Relaxed structures: AgBiS2

Films of AgBiS2 with (11-20) faces were cut to different thicknesses. Each has the bulk's composition, and bare surfaces. Indices refer to the conventional cell of the ordered crystal (R-3m). The in-plane lattice was held at the bulk's, and all atoms relaxed.

The (11-20) surface of AgBiS2 (R-3m), 4.1 Å film, relaxed in PBEsol (GPAW):
8
Lattice="7.9361 0.0025 0 -2.1486 6.818 0 0 0 15.0656" pbc="T T F"
S 6.161 0.667 6.712
Bi -1.074 3.409 6.658
S -0.374 6.153 6.712
Ag 3.968 0.001 7.155
Ag 2.894 3.41 7.911
Bi 0 0 8.407
S 0.7 2.744 8.354
S 5.087 4.076 8.354

The (11-20) surface of AgBiS2 (R-3m), 6.2 Å film, relaxed in PBEsol (GPAW):
12
Lattice="7.9361 0.0025 0 -2.1486 6.818 0 0 0 17.1312" pbc="T T F"
S 6.115 0.814 6.629
Bi -1.074 3.409 6.626
S -0.328 6.007 6.629
Ag 3.968 0.001 7.116
Bi 0 0 8.566
S 0.66 2.763 8.566
Ag 2.894 3.41 8.566
S 5.127 4.058 8.566
Ag 3.968 0.001 10.015
S 6.115 0.814 10.502
Bi -1.074 3.409 10.505
S -0.328 6.007 10.502

The (11-20) surface of AgBiS2 (R-3m), 8.3 Å film, relaxed in PBEsol (GPAW):
16
Lattice="7.9361 0.0025 0 -2.1486 6.818 0 0 0 19.1968" pbc="T T F"
S 6.133 0.716 6.623
Bi -1.074 3.409 6.591
S -0.346 6.104 6.623
Ag 3.968 0.001 7.097
Ag 2.894 3.41 8.049
S 0.687 2.754 8.343
S 5.101 4.067 8.343
Bi 0 0 8.363
Bi -1.074 3.409 10.834
S 6.175 0.658 10.854
S -0.388 6.163 10.854
Ag 3.968 0.001 11.147
Ag 2.894 3.41 12.1
Bi 0 0 12.606
S 0.729 2.695 12.574
S 5.059 4.125 12.574
